Crystal record: BaCu2Sb2Se6 (P-1)

The starting structure is a calculated one from the Alexandria database (agm004575531).

How was it computed?
The geometry is from HSE06 (420 eV cutoff) under symmetry constraints. Single-point runs followed with the hybrid HISS. Values from r2SCAN and the machine-learned potential PET-OMat-S follow a separate relaxation.

Computing times, on virtual CPUs of a shared Intel Xeon server
Method | k-points | One run
HSE06 | 3×2×2 | 1.9 min on 2 CPUs
r2SCAN | 5×4×3 | 4.8 min on 4 CPUs
HISS | 3×2×2 | 2.2 min on 2 CPUs
PET-OMat-S | n/a | under 1 s on 1 CPU
One run is the wall time to compute the 11-atom cell from scratch, at fixed geometry with those k-points, plus any analysis of its bands, orbitals and charges, which differs between methods. Semilocal runs correct the energies, forces and stresses of HSE06 for a coarse k-mesh, and a single run's time leaves them out.

Spin-orbit coupling is left out of the properties listed below, though the crystal holds Sb. HISS is a doubly range-separated hybrid on PBE, with exact exchange only at middle range. The HSE06 k-mesh is coarse, which can put its gap about 0.05 eV off.

What does the calculation predict?
Band gap (eV): HSE06 gives 1.27, r2SCAN gives 0.58, HISS gives 1.55
Formation energy (eV/atom): HSE06 gives −0.584, r2SCAN gives −0.548, PET-OMat-S gives −0.476
Volume per atom (Å³): HSE06 gives 32.62, r2SCAN gives 32.00, PET-OMat-S gives 32.48
Bulk modulus (GPa): PET-OMat-S gives 14
Harmonic-mean electron mass (m_e): r2SCAN gives 0.413

In HSE06 the gap is indirect.

What is known of its stability?
At 0 K, PET-OMat-S finds no imaginary vibration in a supercell of 22 atoms.

Where are the atoms?
Triclinic, P-1 (No. 2), with a = 6.116 Å, b = 7.334 Å, c = 8.872 Å, α = 76.7°, β = 73.4°, γ = 72.3°
Cu 2i (0.462, 0.169, 0.679)
Se 2i (0.058, 0.357, 0.704), 2i (0.741, 0.161, 0.419), 2i (0.422, 0.085, 0.114)
Sb 2i (0.131, 0.221, 0.447)
Ba 1a (0, 0, 0)

Sb has 3 Se at 2.57 to 2.75 Å.